Relaxed structures from a DFT study of interstitial Na in La2O3 (P-3m1)

They can include metastable forms and reference structures, such as a clean host or a free molecule. Learned potentials proposed many of the starting structures, and made any amorphous part.

A periodic cell (La24NaO36, charge +1), relaxed in r2SCAN:
61
Lattice="7.8705 0 -6.1266 -3.9353 6.8161 -6.1266 3.9353 6.8161 6.1266" pbc="T T T"
Na 3.939 6.819 -9.196
O 2.024 5.711 -8.289
O 5.852 5.716 -8.291
O 3.932 9.028 -8.29
La 3.936 4.442 -7.546
La 1.879 8.007 -7.547
La 5.995 8.006 -7.546
O 5.906 3.411 -6.128
O 0.003 6.815 -6.127
O 3.941 6.816 -6.064
O 5.904 10.226 -6.128
La 7.87 2.38 -4.711
La -1.874 5.626 -4.712
La 5.813 12.444 -4.71
La 3.965 2.234 -4.587
La 2.002 5.688 -4.606
La 5.881 5.708 -4.605
La -0.048 9.082 -4.587
La 3.925 9.059 -4.605
La 7.891 9.135 -4.586
O 5.956 1.103 -3.967
O 0.03 4.544 -3.964
O 3.943 4.524 -3.954
O 7.858 4.57 -3.963
O -2.024 7.925 -3.971
O 1.948 7.958 -3.957
O 5.918 7.97 -3.954
O 3.923 11.339 -3.964
O 7.876 11.424 -3.968
O -0.009 2.292 -2.176
O 3.907 2.273 -2.165
O 1.969 5.692 -2.163
O 5.895 5.678 -2.163
O 9.827 5.664 -2.177
O 0.014 9.114 -2.167
O 3.943 9.086 -2.163
O 7.887 9.069 -2.164
O 1.988 12.498 -2.173
La 1.932 1.133 -1.525
La 7.853 4.502 -1.542
La -0.028 4.584 -1.543
La 3.927 4.556 -1.505
La 5.902 7.942 -1.507
La 9.861 7.925 -1.525
La 1.98 7.959 -1.508
La 0.013 11.393 -1.525
La 3.984 11.369 -1.543
O 1.917 3.42 0.036
O 5.875 3.377 -0.041
O 3.937 6.819 0
O 7.885 6.771 0.034
O -0.016 6.864 -0.04
O 5.949 10.219 -0.04
O 2 10.259 0.037
La 1.973 5.693 1.503
La 5.892 5.679 1.505
La 3.944 9.08 1.502
O 3.93 4.547 2.159
O 5.904 7.948 2.16
O 1.974 7.956 2.16
O 3.928 6.815 6.06

A periodic cell (La24NaO36, charge -1), relaxed in r2SCAN:
61
Lattice="7.8705 0 -6.1266 -3.9353 6.8161 -6.1266 3.9353 6.8161 6.1266" pbc="T T T"
Na 3.92 6.844 -9.179
O 2.036 5.734 -8.264
O 3.923 9.037 -8.305
O 5.803 5.85 -8.242
La 4.03 4.366 -7.632
La 1.871 8.025 -7.547
La 5.995 8.055 -7.497
O 0.062 6.849 -6.154
O 5.933 3.402 -6.15
O 5.851 10.281 -6.15
O 3.956 6.903 -5.997
La 7.869 2.368 -4.741
La 5.777 12.474 -4.738
La 3.926 2.234 -4.622
La -1.9 5.516 -4.626
La 2.056 5.725 -4.645
La 5.89 5.735 -4.631
La -0.069 9.069 -4.577
La 3.934 9.066 -4.588
La 7.993 9.166 -4.526
O 5.942 1.115 -3.988
O 3.966 4.521 -3.987
O 0.152 4.611 -4.025
O 7.847 4.55 -3.983
O -2.035 7.921 -3.971
O 5.92 7.984 -3.963
O 7.769 11.504 -3.988
O 1.944 7.987 -3.932
O 3.924 11.348 -3.922
O 3.914 2.276 -2.196
O 1.972 5.684 -2.175
O 5.889 5.661 -2.202
O 9.807 5.664 -2.184
O 0.003 9.129 -2.152
O 2.009 12.467 -2.15
O 0.136 2.256 -2.149
O 7.791 8.953 -2.127
O 3.919 9.091 -2.14
La 7.845 4.509 -1.552
La -0.114 4.551 -1.616
La 9.899 8.018 -1.592
La 1.981 1.086 -1.484
La 3.922 4.559 -1.523
La 1.959 7.939 -1.482
La 5.854 7.917 -1.478
La -0.002 11.422 -1.499
La 4.028 11.368 -1.503
O 5.87 3.391 -0.046
O 3.929 6.741 -0.043
O -0.001 6.865 -0.038
O 1.973 10.239 0.029
O 5.966 10.183 -0.043
O 1.967 3.382 0.07
O 7.798 6.744 0.07
La 1.964 5.639 1.472
La 5.887 5.674 1.514
La 3.886 9.134 1.561
O 2.01 7.828 2.121
O 3.934 4.534 2.189
O 5.898 7.925 2.17
O 3.917 6.819 6.025

A periodic cell (La24NaO36, charge +1), relaxed in r2SCAN:
61
Lattice="7.8705 0 -6.1266 -3.9353 6.8161 -6.1266 3.9353 6.8161 6.1266" pbc="T T T"
O 1.969 5.722 -8.304
O 5.901 5.695 -8.298
O 3.955 9.115 -8.293
La 3.917 4.554 -7.655
La 1.952 8.016 -7.671
La 5.906 7.972 -7.633
O 2.029 3.454 -6.162
O 5.922 3.426 -6.125
O 0.02 6.847 -6.139
O 3.914 6.844 -6.098
O 5.914 10.234 -6.125
La 4.046 2.247 -4.72
La 1.992 5.795 -4.724
La 7.922 2.297 -4.608
La -1.922 5.659 -4.591
La 5.876 5.698 -4.587
La -0.003 9.13 -4.613
La 3.95 9.118 -4.621
La 7.869 9.107 -4.626
La 5.922 12.512 -4.628
O 5.945 1.158 -3.964
O 0.066 4.52 -3.991
O -1.943 7.946 -3.958
O 1.974 7.992 -3.961
O 5.904 7.973 -3.954
O 3.952 11.385 -3.963
O 7.882 11.376 -3.975
O 3.913 4.546 -3.949
O 7.858 4.567 -3.95
Na 1.97 3.414 -3.132
O 0.078 2.321 -2.179
O 3.886 2.324 -2.172
O 1.975 5.628 -2.178
O 9.866 5.687 -2.163
O 0.001 9.098 -2.17
O 7.904 9.101 -2.175
O 2.002 12.494 -2.164
O 5.932 5.728 -2.15
O 3.945 9.098 -2.145
La 7.9 4.564 -1.504
La 1.958 7.922 -1.542
La 5.934 7.997 -1.52
La 9.903 7.971 -1.54
La 0.015 11.361 -1.504
La 3.974 11.366 -1.524
La 1.978 1.055 -1.423
La -0.07 4.61 -1.426
La 4.03 4.609 -1.433
O 0.049 0.015 -0.039
O 5.91 3.451 -0.038
O -0.016 6.8 -0.037
O 3.918 6.826 0.003
O 7.929 6.869 0.021
O 1.972 10.184 0.034
O 1.975 3.427 0.069
La 3.844 9.041 1.4
La 1.97 5.661 1.518
La 5.933 5.743 1.533
O 5.917 8.032 2.137
O 3.972 4.577 2.171
O 1.969 7.947 2.166

A periodic cell (La48NaO72, charge +1), relaxed in r2SCAN:
121
Lattice="-11.8058 -6.8161 0 0 -13.6322 0 -7.8705 0 12.2532" pbc="T T T"
O -9.876 -17.028 0.018
O -3.927 -13.671 0.018
O -7.871 -13.632 0.004
O -9.808 -10.197 0.019
O -1.939 -10.214 0.016
O -7.877 -6.846 0.016
O -3.935 -6.816 0.02
O -1.992 -3.387 0.015
La -11.809 -18.07 1.423
La -9.744 -8.004 1.424
La -2.058 -1.19 1.423
La -9.838 -14.75 1.51
La -5.918 -14.777 1.51
La -7.855 -11.369 1.51
La -3.91 -11.378 1.51
La -11.802 -11.329 1.511
La -5.883 -7.957 1.51
La -1.974 -7.932 1.51
La -7.899 -4.557 1.51
La -3.949 -4.558 1.511
O -11.809 -15.886 2.183
O -7.879 -15.909 2.162
O -9.838 -12.487 2.163
O -5.895 -12.501 2.163
O -1.916 -12.527 2.158
O -7.852 -9.095 2.184
O -3.928 -9.098 2.166
O -11.804 -9.027 2.157
O -9.892 -5.709 2.156
O -5.914 -5.681 2.165
O -1.962 -5.669 2.165
O -3.949 -2.283 2.183
Na -11.805 -6.816 3.06
O -11.803 -11.378 3.941
O -3.953 -11.353 3.942
O -7.857 -4.533 3.94
O -11.807 -18.237 3.966
O -13.774 -14.778 3.962
O -9.844 -14.779 3.959
O -5.891 -14.767 3.959
O -7.878 -11.35 3.959
O -13.719 -7.922 3.967
O -9.89 -7.92 3.966
O -5.911 -7.946 3.962
O -3.927 -4.539 3.963
La -11.81 -15.935 4.613
La -7.857 -15.89 4.613
La -13.774 -12.514 4.614
La -9.833 -12.515 4.614
La -5.923 -12.491 4.614
La -7.895 -9.07 4.614
La -3.951 -9.078 4.615
La -5.888 -5.671 4.614
La -3.907 -2.259 4.614
La -13.866 -19.26 4.7
La -11.803 -9.194 4.701
La -9.747 -5.625 4.7
O -13.803 -17.067 6.105
O -11.805 -13.644 6.132
O -7.87 -13.633 6.104
O -3.929 -13.602 6.108
O -13.735 -10.236 6.106
O -9.867 -10.233 6.107
O -5.914 -10.22 6.133
O -7.878 -6.777 6.106
O -3.936 -6.816 6.12
O -9.815 -3.429 6.108
O -5.895 -3.401 6.133
O -11.804 -6.816 6.171
La -13.778 -14.771 7.629
La -9.846 -14.777 7.624
La -15.737 -11.362 7.629
La -7.872 -11.351 7.627
La -13.75 -7.943 7.639
La -9.858 -7.936 7.639
La -5.903 -7.947 7.629
La -11.809 -4.57 7.638
La -5.895 -1.139 7.626
La -15.767 -18.166 7.663
La -11.802 -11.387 7.662
La -7.848 -4.527 7.663
O -15.747 -15.9 8.299
O -11.815 -15.923 8.274
O -13.775 -12.503 8.299
O -9.825 -12.508 8.294
O -5.919 -12.502 8.296
O -15.722 -9.086 8.275
O -11.803 -9.106 8.299
O -7.882 -9.071 8.274
O -13.791 -5.674 8.299
O -9.824 -5.668 8.3
O -5.896 -5.678 8.3
O -7.867 -2.255 8.296
O -15.761 -18.178 10.103
O -17.708 -14.761 10.079
O -13.781 -14.77 10.079
O -9.854 -14.78 10.075
O -15.736 -11.364 10.079
O -11.795 -11.377 10.101
O -7.873 -11.342 10.077
O -17.692 -7.959 10.078
O -13.758 -7.947 10.081
O -9.852 -7.94 10.081
O -11.81 -4.561 10.081
O -7.862 -4.526 10.103
La -17.733 -19.321 10.739
La -15.746 -15.902 10.749
La -11.828 -15.921 10.714
La -17.705 -12.493 10.749
La -13.773 -12.5 10.748
La -9.819 -12.512 10.737
La -15.716 -9.098 10.715
La -7.875 -9.06 10.714
La -7.869 -2.246 10.738
La -11.805 -9.097 10.75
La -13.782 -5.677 10.751
La -9.831 -5.674 10.751
O -13.782 -17.047 12.244
O -7.873 -13.632 12.207
O -13.762 -10.228 12.244
O -7.872 -6.805 12.245

A periodic cell (La24NaO36, charge +1), relaxed in HSE06:
61
Lattice="7.8705 0 -6.1266 -3.9353 6.8161 -6.1266 3.9353 6.8161 6.1266" pbc="T T T"
Na 3.939 6.819 -9.196
O 2.025 5.711 -8.29
O 5.851 5.716 -8.293
O 3.932 9.026 -8.291
La 3.936 4.442 -7.55
La 1.878 8.007 -7.551
La 5.996 8.006 -7.551
O 5.905 3.411 -6.127
O 0.002 6.815 -6.127
O 3.942 6.816 -6.064
O 5.904 10.226 -6.128
La 7.871 2.38 -4.706
La -1.875 5.626 -4.707
La 5.813 12.445 -4.706
La 3.964 2.234 -4.582
La 2.002 5.688 -4.602
La 5.881 5.709 -4.6
La -0.048 9.083 -4.582
La 3.925 9.059 -4.6
La 7.891 9.135 -4.582
O 5.956 1.104 -3.965
O 0.029 4.545 -3.963
O 3.943 4.524 -3.952
O 7.857 4.569 -3.961
O -2.024 7.924 -3.969
O 1.947 7.957 -3.955
O 5.918 7.971 -3.952
O 3.924 11.339 -3.962
O 7.876 11.423 -3.966
O -0.008 2.293 -2.178
O 3.906 2.273 -2.166
O 1.969 5.691 -2.165
O 5.896 5.679 -2.164
O 9.827 5.664 -2.178
O 0.014 9.114 -2.169
O 3.942 9.086 -2.165
O 7.887 9.067 -2.166
O 1.988 12.497 -2.175
La 1.932 1.132 -1.529
La 7.852 4.501 -1.547
La -0.029 4.585 -1.548
La 3.928 4.556 -1.511
La 5.902 7.942 -1.512
La 9.862 7.925 -1.53
La 1.98 7.958 -1.513
La 0.013 11.394 -1.53
La 3.985 11.369 -1.549
O 1.917 3.421 0.036
O 5.875 3.376 -0.041
O 3.937 6.819 0
O 7.886 6.772 0.034
O -0.016 6.864 -0.04
O 5.949 10.218 -0.04
O 2 10.259 0.036
La 1.972 5.693 1.508
La 5.893 5.679 1.509
La 3.944 9.081 1.507
O 3.93 4.549 2.16
O 5.903 7.947 2.162
O 1.975 7.956 2.162
O 3.928 6.816 6.06

A periodic cell (La24NaO36, charge -1), relaxed in HSE06:
61
Lattice="7.8705 0 -6.1266 -3.9353 6.8161 -6.1266 3.9353 6.8161 6.1266" pbc="T T T"
Na 3.921 6.843 -9.18
O 2.034 5.736 -8.265
O 3.922 9.043 -8.311
O 5.809 5.854 -8.241
La 4.038 4.364 -7.647
La 1.872 8.025 -7.564
La 5.991 8.059 -7.5
O 5.932 3.4 -6.155
O 0.071 6.86 -6.165
O 5.836 10.286 -6.16
O 3.954 6.918 -5.993
La 7.873 2.363 -4.738
La 5.771 12.476 -4.735
La 3.915 2.234 -4.613
La -1.901 5.511 -4.616
La 2.061 5.729 -4.639
La 5.894 5.743 -4.625
La -0.064 9.066 -4.56
La 3.935 9.068 -4.572
La 7.998 9.164 -4.519
O 5.937 1.119 -3.993
O 3.969 4.523 -3.99
O 7.844 4.548 -3.988
O 0.155 4.622 -4.031
O -2.03 7.925 -3.971
O 5.914 7.987 -3.956
O 7.76 11.499 -3.996
O 1.947 7.983 -3.925
O 3.924 11.346 -3.92
O 3.913 2.277 -2.198
O 1.978 5.686 -2.177
O 5.886 5.663 -2.205
O 9.805 5.663 -2.186
O 0.142 2.256 -2.14
O 7.79 8.95 -2.125
O 0.006 9.127 -2.144
O 3.921 9.089 -2.134
O 2.005 12.465 -2.146
La -0.114 4.546 -1.627
La 7.846 4.516 -1.566
La 9.898 8.021 -1.607
La 1.982 1.084 -1.488
La 3.916 4.555 -1.533
La 1.959 7.935 -1.487
La 5.856 7.916 -1.479
La -0.008 11.424 -1.507
La 4.027 11.369 -1.511
O 5.872 3.387 -0.047
O 3.934 6.728 -0.048
O -0.006 6.864 -0.039
O 1.974 10.241 0.036
O 5.966 10.185 -0.043
O 1.98 3.375 0.083
O 7.792 6.735 0.078
La 1.969 5.634 1.477
La 5.886 5.671 1.527
La 3.884 9.141 1.577
O 2.013 7.822 2.112
O 3.934 4.532 2.194
O 5.896 7.919 2.173
O 3.912 6.82 6.025

A periodic cell (La24NaO36, net moment 1 μB), relaxed in HSE06:
61
Lattice="7.8705 0 -6.1266 -3.9353 6.8161 -6.1266 3.9353 6.8161 6.1266" pbc="T T T"
Na 3.949 6.808 -9.201
O 2.028 5.705 -8.279
O 5.864 5.71 -8.273
O 4.004 8.986 -8.266
La 1.885 8.07 -7.605
La 3.936 4.449 -7.535
La 6.025 7.992 -7.533
O 5.867 3.398 -6.09
O -0.026 6.801 -6.102
O 5.943 10.198 -6.106
O 3.946 6.811 -6.033
La 7.816 2.42 -4.655
La -1.864 5.623 -4.702
La 5.812 12.416 -4.731
La 1.981 5.722 -4.627
La 5.854 5.659 -4.557
La 3.936 9.038 -4.614
La -0.072 9.09 -4.606
La 7.891 9.131 -4.574
La 4.02 2.254 -4.54
O 5.978 1.018 -3.98
O 0.031 4.547 -3.952
O 3.86 4.55 -3.965
O 7.909 4.631 -3.98
O -2.031 7.911 -3.987
O 1.939 7.976 -3.965
O 5.93 7.967 -3.962
O 3.926 11.331 -3.98
O 7.881 11.418 -3.957
O -0.022 2.293 -2.153
O 1.977 5.706 -2.17
O 9.819 5.654 -2.167
O 0.012 9.112 -2.189
O 3.945 9.093 -2.189
O 7.889 9.081 -2.164
O 1.996 12.483 -2.194
O 3.833 2.226 -2.136
O 5.877 5.755 -2.142
La 7.791 4.484 -1.585
La 3.994 11.372 -1.558
La 1.901 1.107 -1.506
La 3.959 4.52 -1.548
La 0.002 4.591 -1.538
La 9.85 7.91 -1.518
La 1.985 7.963 -1.523
La 5.901 7.974 -1.494
La 0.007 11.392 -1.545
O 5.871 3.377 -0.05
O 0.04 6.861 -0.078
O 5.926 10.226 -0.068
O 1.922 3.436 0.048
O 7.883 6.786 0.039
O 3.937 6.863 0.021
O 2.006 10.259 0.032
La 1.995 5.702 1.493
La 5.903 5.695 1.495
La 3.95 9.081 1.522
O 3.943 4.555 2.152
O 5.896 7.948 2.168
O 1.979 7.962 2.179
O 3.923 6.766 6.013

A periodic cell (La24NaO36, charge +1), relaxed in DD-RSH-CAM:
61
Lattice="7.8705 0 -6.1266 -3.9353 6.8161 -6.1266 3.9353 6.8161 6.1266" pbc="T T T"
Na 3.939 6.819 -9.196
O 2.025 5.711 -8.291
O 5.851 5.716 -8.294
O 3.932 9.026 -8.292
La 3.936 4.442 -7.555
La 1.878 8.007 -7.556
La 5.996 8.006 -7.556
O 5.905 3.411 -6.127
O 0.002 6.815 -6.127
O 3.942 6.816 -6.064
O 5.904 10.226 -6.128
La 7.871 2.38 -4.702
La -1.875 5.626 -4.702
La 5.813 12.445 -4.701
La 3.964 2.234 -4.577
La 2.002 5.688 -4.597
La 5.881 5.709 -4.595
La -0.048 9.083 -4.577
La 3.925 9.059 -4.595
La 7.891 9.135 -4.577
O 5.956 1.104 -3.964
O 0.029 4.545 -3.962
O 3.943 4.524 -3.951
O 7.857 4.569 -3.96
O -2.024 7.924 -3.968
O 1.947 7.957 -3.954
O 5.918 7.972 -3.951
O 3.924 11.339 -3.962
O 7.876 11.423 -3.965
O -0.008 2.293 -2.179
O 3.906 2.273 -2.167
O 1.969 5.691 -2.166
O 5.896 5.679 -2.165
O 9.827 5.664 -2.179
O 0.014 9.114 -2.17
O 3.942 9.086 -2.166
O 7.887 9.067 -2.167
O 1.988 12.496 -2.176
La 7.852 4.501 -1.551
La -0.029 4.585 -1.553
La 3.985 11.369 -1.554
La 1.932 1.132 -1.534
La 3.928 4.556 -1.515
La 5.902 7.942 -1.517
La 9.862 7.925 -1.535
La 1.98 7.958 -1.517
La 0.013 11.394 -1.535
O 1.917 3.421 0.036
O 5.875 3.376 -0.041
O 3.937 6.819 0
O 7.886 6.772 0.034
O -0.016 6.864 -0.04
O 5.949 10.218 -0.04
O 2 10.259 0.036
La 1.972 5.693 1.513
La 5.893 5.679 1.514
La 3.944 9.081 1.512
O 3.93 4.549 2.162
O 5.903 7.947 2.163
O 1.975 7.956 2.162
O 3.928 6.816 6.06

A periodic cell (La24NaO36, charge -1), relaxed in DD-RSH-CAM:
61
Lattice="7.8705 0 -6.1266 -3.9353 6.8161 -6.1266 3.9353 6.8161 6.1266" pbc="T T T"
Na 3.918 6.839 -9.184
O 2.04 5.737 -8.268
O 3.919 9.036 -8.322
O 5.796 5.855 -8.242
La 4.039 4.351 -7.657
La 1.867 8.026 -7.575
La 5.987 8.061 -7.512
O 5.934 3.4 -6.169
O 0.081 6.87 -6.171
O 5.826 10.291 -6.166
O 3.957 6.933 -5.986
La 7.877 2.363 -4.732
La 5.763 12.476 -4.727
La 3.914 2.236 -4.609
La -1.908 5.501 -4.608
La 2.066 5.736 -4.627
La 5.897 5.749 -4.615
La -0.071 9.066 -4.552
La 3.933 9.064 -4.56
La 8.006 9.162 -4.51
O 5.939 1.118 -3.995
O 3.971 4.526 -3.994
O 7.845 4.548 -3.992
O 0.154 4.63 -4.035
O -2.036 7.919 -3.97
O 5.912 7.987 -3.95
O 7.755 11.497 -3.997
O 1.942 7.983 -3.917
O 3.925 11.343 -3.911
O 3.912 2.283 -2.206
O 1.976 5.685 -2.177
O 5.894 5.662 -2.207
O 9.808 5.665 -2.19
O 0.149 2.264 -2.136
O 7.794 8.94 -2.121
O 0.004 9.127 -2.14
O 3.919 9.09 -2.125
O 2.006 12.466 -2.141
La 7.853 4.509 -1.576
La -0.127 4.551 -1.634
La 9.908 8.026 -1.615
La 1.987 1.084 -1.497
La 3.918 4.561 -1.545
La 1.954 7.931 -1.496
La 5.852 7.913 -1.489
La -0.008 11.426 -1.515
La 4.032 11.373 -1.517
O 3.935 6.713 -0.051
O 5.87 3.385 -0.047
O -0.014 6.87 -0.038
O 5.968 10.179 -0.04
O 1.989 3.372 0.088
O 7.785 6.722 0.082
O 1.974 10.241 0.05
La 1.973 5.625 1.488
La 5.892 5.674 1.54
La 3.883 9.15 1.586
O 2.019 7.819 2.105
O 3.938 4.533 2.199
O 5.897 7.923 2.173
O 3.91 6.823 6.019

A periodic cell (La24NaO36, net moment 1 μB), relaxed in DD-RSH-CAM:
61
Lattice="7.8705 0 -6.1266 -3.9353 6.8161 -6.1266 3.9353 6.8161 6.1266" pbc="T T T"
Na 3.95 6.803 -9.197
O 2.03 5.712 -8.285
O 5.86 5.705 -8.276
O 4.007 8.979 -8.272
La 1.89 8.079 -7.615
La 3.929 4.442 -7.543
La 6.03 7.986 -7.544
O 5.859 3.397 -6.092
O -0.034 6.799 -6.105
O 5.95 10.187 -6.104
O 3.944 6.805 -6.017
La -1.861 5.622 -4.697
La 5.817 12.409 -4.727
La 7.812 2.433 -4.649
La 1.975 5.72 -4.619
La 5.849 5.652 -4.553
La 3.936 9.03 -4.608
La -0.075 9.085 -4.598
La 7.892 9.136 -4.564
La 4.019 2.254 -4.537
O 5.987 1.016 -3.984
O 3.855 4.548 -3.962
O 7.912 4.639 -3.982
O -2.039 7.912 -3.985
O 1.938 7.972 -3.965
O 5.931 7.963 -3.955
O 3.93 11.326 -3.981
O 7.885 11.422 -3.95
O 0.027 4.546 -3.94
O -0.028 2.3 -2.151
O 9.817 5.649 -2.177
O 1.975 5.703 -2.167
O 0.01 9.113 -2.193
O 3.945 9.095 -2.191
O 7.891 9.076 -2.161
O 1.994 12.49 -2.197
O 3.835 2.223 -2.138
O 5.877 5.759 -2.138
La 3.961 4.516 -1.554
La 7.785 4.48 -1.592
La 3.993 11.377 -1.566
La 1.895 1.114 -1.515
La 0.002 4.598 -1.535
La 9.851 7.902 -1.521
La 1.983 7.959 -1.528
La 5.901 7.981 -1.501
La 0.009 11.396 -1.547
O 0.038 6.883 -0.078
O 5.92 10.234 -0.076
O 1.934 3.438 0.046
O 5.874 3.373 -0.049
O 7.891 6.774 0.042
O 3.942 6.876 0.021
O 2.01 10.264 0.034
La 2 5.71 1.494
La 5.906 5.694 1.506
La 3.949 9.081 1.529
O 3.943 4.555 2.149
O 5.894 7.948 2.166
O 1.98 7.966 2.184
O 3.923 6.756 6.002
